Relaxed structures: LaTeCl

A uniaxial stress strained LaTeCl along [110]. Positive strain is tensile. Indices refer to the conventional cell of the ordered crystal (P4/nmm). The atoms and the rest of the lattice relaxed, so that the only stress is the imposed one.

LaTeCl (P4/nmm), relaxed in SCAN (VASP):
{"group": "P4/nmm", "origin": 2, "cell": {"a": 4.553, "c": 8.302}, "sites": [["Cl", "2a", 0.25, 0.75, 0], ["La", "2c", 0.25, 0.25, 0.7591], ["Te", "2c", 0.25, 0.25, 0.3621]]}

LaTeCl (P4/nmm), relaxed in PBEsol+D3 (SIESTA):
{"group": "P4/nmm", "origin": 2, "cell": {"a": 4.475, "c": 8.188}, "sites": [["Cl", "2a", 0.25, 0.75, 0], ["La", "2c", 0.25, 0.25, 0.7593], ["Te", "2c", 0.25, 0.25, 0.3619]]}

LaTeCl (P4/nmm), -1.2% uniaxial strain along [110], relaxed in r2SCAN (VASP):
{"group": "Cmme", "cell": {"a": 6.368, "b": 6.456, "c": 8.343}, "sites": [["Cl", "4a", 0.25, 0, 0], ["La", "4g", 0, 0.25, 0.7592], ["Te", "4g", 0, 0.25, 0.3619]]}

LaTeCl (P4/nmm), -1.2% uniaxial strain along [110], relaxed in PBEsol (VASP):
{"group": "Cmme", "cell": {"a": 6.256, "b": 6.339, "c": 8.236}, "sites": [["Cl", "4a", 0.25, 0, 0], ["La", "4g", 0, 0.25, 0.7606], ["Te", "4g", 0, 0.25, 0.3632]]}

LaTeCl (P4/nmm), -1.2% uniaxial strain along [110], relaxed in SCAN (VASP):
{"group": "Cmme", "cell": {"a": 6.361, "b": 6.448, "c": 8.334}, "sites": [["Cl", "4a", 0.25, 0, 0], ["La", "4g", 0, 0.25, 0.7593], ["Te", "4g", 0, 0.25, 0.3626]]}

LaTeCl (P4/nmm), -2.4% uniaxial strain along [110], relaxed in r2SCAN (VASP):
{"group": "Cmme", "cell": {"a": 6.291, "b": 6.465, "c": 8.377}, "sites": [["Cl", "4a", 0.25, 0, 0], ["La", "4g", 0, 0.25, 0.7596], ["Te", "4g", 0, 0.25, 0.3624]]}

LaTeCl (P4/nmm), -2.4% uniaxial strain along [110], relaxed in PBEsol (VASP):
{"group": "Cmme", "cell": {"a": 6.18, "b": 6.346, "c": 8.273}, "sites": [["Cl", "4a", 0.25, 0, 0], ["La", "4g", 0, 0.25, 0.761], ["Te", "4g", 0, 0.25, 0.3641]]}

LaTeCl (P4/nmm), -2.4% uniaxial strain along [110], relaxed in SCAN (VASP):
{"group": "Cmme", "cell": {"a": 6.284, "b": 6.459, "c": 8.367}, "sites": [["Cl", "4a", 0.25, 0, 0], ["La", "4g", 0, 0.25, 0.7596], ["Te", "4g", 0, 0.25, 0.3632]]}

LaTeCl (P4/nmm), -3.6% uniaxial strain along [110], relaxed in r2SCAN (VASP):
{"group": "Cmme", "cell": {"a": 6.213, "b": 6.475, "c": 8.415}, "sites": [["Cl", "4a", 0.25, 0, 0], ["La", "4g", 0, 0.25, 0.7602], ["Te", "4g", 0, 0.25, 0.3631]]}

LaTeCl (P4/nmm), -3.6% uniaxial strain along [110], relaxed in PBEsol (VASP):
{"group": "Cmme", "cell": {"a": 6.104, "b": 6.353, "c": 8.311}, "sites": [["Cl", "4a", 0.25, 0, 0], ["La", "4g", 0, 0.25, 0.7615], ["Te", "4g", 0, 0.25, 0.365]]}

LaTeCl (P4/nmm), -3.6% uniaxial strain along [110], relaxed in SCAN (VASP):
{"group": "Cmme", "cell": {"a": 6.207, "b": 6.469, "c": 8.402}, "sites": [["Cl", "4a", 0.25, 0, 0], ["La", "4g", 0, 0.25, 0.76], ["Te", "4g", 0, 0.25, 0.3638]]}

LaTeCl (P4/nmm), -3.6% uniaxial strain along [110], relaxed in PBEsol+D3 (SIESTA):
{"group": "Cmme", "cell": {"a": 6.101, "b": 6.346, "c": 8.297}, "sites": [["Cl", "4a", 0.25, 0, 0], ["La", "4g", 0, 0.25, 0.7605], ["Te", "4g", 0, 0.25, 0.3646]]}

LaTeCl (P4/nmm), -3.6% uniaxial strain along [110], other dimensions held, relaxed in r2SCAN (VASP):
{"group": "Cmme", "cell": {"a": 6.213, "b": 6.446, "c": 8.31}, "sites": [["Cl", "4a", 0.25, 0, 0], ["La", "4g", 0, 0.25, 0.7597], ["Te", "4g", 0, 0.25, 0.3627]]}

LaTeCl (P4/nmm), -3.6% uniaxial strain along [110], other dimensions held, relaxed in PBEsol (VASP):
{"group": "Cmme", "cell": {"a": 6.104, "b": 6.332, "c": 8.201}, "sites": [["Cl", "4a", 0.25, 0, 0], ["La", "4g", 0, 0.25, 0.761], ["Te", "4g", 0, 0.25, 0.3642]]}

LaTeCl (P4/nmm), -3.6% uniaxial strain along [110], other dimensions held, relaxed in SCAN (VASP):
{"group": "Cmme", "cell": {"a": 6.207, "b": 6.439, "c": 8.301}, "sites": [["Cl", "4a", 0.25, 0, 0], ["La", "4g", 0, 0.25, 0.7597], ["Te", "4g", 0, 0.25, 0.3635]]}
